Computed properties of RuCoPt2Si8 (P4mm)

This crystal was derived from RuCoNi2Si8 (P4mm; itself made from CoSi2 by substitution) by replacing Ni by Pt.

How was it computed?
VASP relaxed the cell in PBEsol, with PBE PAW potentials (Si, Co, Ru_pv, Pt), a 450 eV cutoff, Gaussian smearing of 0.1 eV. A copy was also relaxed with the machine-learned potential MACE-MPA-0.

Computing times, on virtual CPUs of a shared server
Method | k-points | One run
PBEsol (VASP) | 8×8×3 | 3.5 min on 1 CPU
r2SCAN (VASP) | 8×8×3 | 9 min on 2 CPUs
MACE-MPA-0 | n/a | under 1 s on 1 CPU
One run is the wall time to compute the 12-atom cell from scratch, at fixed geometry with those k-points, plus any analysis of its bands, orbitals and charges, which differs between methods.

The density of states is a broadened average over interpolated bands, and can be 20% or more from the value at the Fermi level itself. The properties listed below are for a state with no moment on Co.

Where are the atoms?
The crystal is tetragonal (P4mm). Its primitive cell in POSCAR format:
RuCoPt2Si8
1.0
0 0 3.8839
-3.8839 0 0
0 -11.7069 0
Si Co Pt Ru
8 1 2 1
Direct
0.5 0 0.3632
0.5 0 0.1135
0 0.5 0.6289
0 0.5 0.3632
0.5 0 0.8938
0.5 0 0.6289
0 0.5 0.1135
0 0.5 0.8938
0 0 0.999
0 0 0.5002
0.5 0.5 0.7599
0.5 0.5 0.2421

What is known of its stability?
At 0 K, MACE-MPA-0 finds no imaginary vibration in a supercell of 48 atoms.

What does the calculation predict?
Method | Formation energy (eV/atom) | Volume per atom (Å³) | Bulk modulus (GPa) | Density of states within 0.4 eV of E_F (states/eV per atom)
PBEsol | −0.498 | 14.72 | n/a | 0.29
MACE-MPA-0 | −0.396 | 15.22 | 148 | n/a

It has no band gap in PBEsol.